NiRu3Al3 (Cm)

NiRu3Al3 was modelled from NiCu3Al3 (Cm; itself made from Al by substitution) by replacing Cu by Ru.

Method
VASP relaxed the cell in PBEsol, with PBE PAW potentials (Al, Ni, Ru_pv), a 500 eV cutoff, Gaussian smearing of 0.1 eV. A copy was also relaxed with the machine-learned potential PET-OMat-S.

Computing times, on virtual CPUs of a shared server
Method | k-points | One run
PBEsol (VASP) | 11×11×5 | 1.9 min on 4 CPUs
rSCAN (VASP) | 11×11×5 | 8.5 min on 4 CPUs
PET-OMat-S | n/a | under 1 s on 1 CPU
One run is the wall time to compute the 7-atom cell from scratch, at fixed geometry with those k-points, plus any analysis of its bands, orbitals and charges, which differs between methods.

The cell's proportions changed by 29% as it relaxed. The density of states is a broadened average over interpolated bands, and can be 20% or more from the value at the Fermi level itself. The properties listed below are for a state with no moment on Ni.

Properties
Property | Method and value
Formation energy (eV/atom) | PBEsol gives −0.425, PET-OMat-S gives −0.432
Volume per atom (Å³) | PBEsol gives 12.97, PET-OMat-S gives 13.33
Bulk modulus (GPa) | PET-OMat-S gives 193
Density of states at E_F (states/eV per atom) | PBEsol gives 0.70

It has no band gap in PBEsol, and the states at the Fermi level are mainly Ru d and Ni d.

Stability
At 0 K, PET-OMat-S finds no imaginary vibration in a supercell of 28 atoms.

Structure
The crystal is monoclinic (Cm). Its primitive cell in fractional coordinates:
a, b, c = 2.871, 5.294, 6.368 Å; α, β, γ = 102.47°, 90°, 105.73°
Al 0.1492 0.2983 0.4052
Al 0.2879 0.5757 0.8659
Al 0.4155 0.8311 0.2959
Ni 0.7211 0.4422 0.1286
Ru 0.9985 0.997 0.0104
Ru 0.5763 0.1526 0.7112
Ru 0.8515 0.7031 0.5829